Relaxed structures: Sn3GeSi2N8

In Sn3GeSi2N8, one Sn atom in 6 (site 3 of 3) was replaced by Ga or Bi. All runs used one cell of 28 atoms, in which the atoms and the lattice relaxed.

Sn3GeSi2N8 (Pm), relaxed in PBEsol (VASP):
{"group": "Pm", "cell": {"a": 7.983, "b": 3.192, "c": 8.048, "beta": 115.77}, "sites": [["Ge", "1a", 0.2298, 0, 0.8609], ["N", "1a", 0.3027, 0, 0.6711], ["N", "1a", 0.3204, 0, 0.3076], ["N", "1a", 0.7689, 0, 0.9993], ["N", "1a", 0.9755, 0, 0.727], ["N", "1b", 0.052, 0.5, 0.3776], ["N", "1b", 0.3055, 0.5, 0.0029], ["N", "1b", 0.6035, 0.5, 0.6037], ["N", "1b", 0.6443, 0.5, 0.3043], ["Si", "1a", 0.1818, 0, 0.4315], ["Si", "1b", 0.4061, 0.5, 0.2538], ["Sn", "1a", 0.576, 0, 0.7348], ["Sn", "1b", 0.7877, 0.5, 0.1527], ["Sn", "1b", 0.8457, 0.5, 0.5728]]}

Ga substituting for Sn (site 3 of 3) in Sn3GeSi2N8 (Pm), 1 in 6, relaxed in PBEsol (VASP):
28
Lattice="0 -6.3181 0 7.8912 0 0.3008 -3.6908 3.1591 7.0764" pbc="T T T"
N 2.332 -4.739 0.113
N 2.362 -1.58 0.143
N 6.036 -6.233 0.277
N 6.036 -3.245 0.277
Ga 5.682 -4.739 1.315
Sn 5.707 -1.58 1.278
Si 2.284 -4.739 1.916
Si 2.258 -1.58 1.959
N 4.02 -4.739 2.246
N 1.391 -3.17 2.288
N 3.983 -1.58 2.329
N 1.391 0.01 2.288
N -1.046 -4.739 2.671
N -0.998 -1.58 2.714
Si -0.185 -3.182 3.117
Si -0.185 0.023 3.117
Sn 4.644 1.58 4.199
Sn 4.594 -1.58 4.291
N 2.522 -1.58 4.388
N 2.567 1.58 4.421
N -0.079 -3.175 4.861
N -0.079 0.016 4.861
Sn 1.876 -3.156 5.417
N 4.99 -3.179 5.432
Sn 1.876 -0.003 5.417
N 4.99 0.02 5.432
Ge -1.391 -3.164 6.18
Ge -1.391 0.005 6.18

Bi substituting for Sn (site 3 of 3) in Sn3GeSi2N8 (Pm), 1 in 6, relaxed in PBEsol (VASP):
28
Lattice="0 -6.4279 0 7.9463 0 0.2906 -3.7289 3.214 7.143" pbc="T T T"
N 2.372 -1.607 0.124
N 2.344 -4.821 0.171
Bi 5.797 -4.821 1.193
Sn 5.652 -1.607 1.319
Si 2.235 -1.607 1.932
Si 2.252 -4.821 2.048
N 3.992 -4.821 2.342
N 1.349 -3.186 2.318
N 1.349 -0.028 2.318
N 3.95 -1.607 2.363
N -1 -4.821 2.835
N -1.066 -1.607 2.766
Si -0.194 -3.191 3.197
Si -0.194 -0.023 3.197
Sn 4.606 -1.607 4.328
N 2.538 1.607 4.283
Sn 4.66 1.607 4.292
N 2.558 -1.607 4.519
N -0.107 -3.19 4.933
N -0.107 -0.024 4.933
Sn 1.864 -3.255 5.356
Sn 1.864 0.041 5.356
N 5.034 -3.22 5.458
N 5.034 0.006 5.458
Ge -1.422 -3.202 6.26
Ge -1.422 -0.012 6.26
N 2.553 0.154 7.255
N 2.553 3.06 7.255
